Crystal record: Rb2Nb4Cr2O13 (C2/m)

The starting structure is that of K2Fe2Nb4O13 (C2/m), with Fe replaced by Cr, and K replaced by Rb.

Method
VASP relaxed the atoms and the lattice in PBE+U, with PBE PAW potentials (O, Cr_pv, Rb_sv, Nb_pv), a 520 eV cutoff, Gaussian smearing of 0.05 eV, U = 3.7 eV on Cr d and 6×6×3 k-points along the computed cell's own vectors. r2SCAN was run once at that geometry, with no U, from the same starting spins. Its potential for Cr has the 3p shell in the core. The spins are collinear and spin–orbit coupling is left out, so no moment has an orbital part. An atom's moment is the part within a sphere round it, so the atoms' moments needn't add up to the cell's. In a test, such moments on V to Ni lay typically 0.2 to 0.4 μB from measured ordered moments. In a test, a search of spin orders like the one below ended with antiparallel spins for three in four known antiferromagnets, and with parallel ones for seven in eight ferromagnets.

Computing times, on virtual CPUs of a shared server
Method | k-points | Work | Runs | Total CPU time
PBE+U (VASP) | 6×6×3 | 1 cell of 21 atoms, relaxed | 5 | 4.4 h
r2SCAN (VASP) | 6×6×3 | 1 cell of 21 atoms, fixed geometry | 1 | 1.9 h
A total includes any relaxation, mostly from another method's geometry, and further runs for band edges, spin states, other properties or references, whose cells and meshes can differ.

The PBE+U formation energy is against the pure elements, each relaxed by the same method but with no U on Cr. It includes the fitted corrections of Wang et al. (2021) that the Materials Project uses: −0.687 eV for each O and −1.999 eV for each Cr. In a test on known compounds, such values lay typically 0.05 eV per atom from measured enthalpies, and over 0.18 in one case of ten. It doesn't show whether the crystal is stable against other compounds.

Structure
The crystal is monoclinic (C2/m). Its 21-atom cell in extended XYZ format, in Å:
21
Lattice="0 -3.9947 0 -8.3829 1.9973 0.1611 1.9418 0 -9.644" pbc="T T T"
O -0.99 -1.997 -5.88
O -5.451 0 -3.603
O 0.971 0 -4.822
O -1.504 -1.997 -9.047
O -4.937 0 -0.436
O -1.829 0 -4.034
O -4.612 -1.997 -5.449
O 0.318 0 -7.699
O -4.083 -1.997 -2.421
O -2.358 0 -7.062
O -6.759 -1.997 -1.784
O -2.068 0 -0.983
O -4.373 -1.997 -8.5
Cr -2.885 -1.997 -6.914
Cr -3.556 0 -2.569
Rb -0.405 -1.997 -2.325
Rb -6.036 0 -7.158
Nb -5.458 -1.997 -0.49
Nb -5.579 -1.997 -3.913
Nb -0.984 0 -8.993
Nb -0.862 0 -5.57

Spin moments in μB, in the same order of atoms:
PBE+U: −0.02 0.02 0.00 0.02 −0.02 0.01 −0.01 0.00 0.02 −0.02 0.00 0.01 −0.01 3.72 −3.72 0.00 0.00 0.01 0.02 −0.01 −0.02
r2SCAN: −0.02 0.02 0.00 0.02 −0.02 0.01 −0.01 0.00 0.02 −0.02 0.00 0.01 −0.01 3.65 −3.65 0.00 0.00 0.02 0.02 −0.02 −0.02

Results
Net spin moment of the 21-atom cell: PBE+U gives 0.00 μB, r2SCAN gives 0.00 μB
Formation energy: PBE+U gives −2.739 eV/atom
Volume: PBE+U gives 15.32 Å³ per atom

In PBE+U the state given has antiparallel spins that cancel, and a gap at the computed k-points. Its spins started with sizes of 4 μB on Cr. The crystal was first relaxed from a start with parallel spins, and one other pattern of signs was then tried at that geometry. That lay 1 meV per atom of Cr below the first state, so it was relaxed in its turn and is the one given. The first had parallel spins, with a net moment of 8.00 μB for this cell. So small a difference leaves the true order open. The relaxation kept the symmetry of the atoms and their starting spins. Any distortions of under 0.02 Å were then averaged out.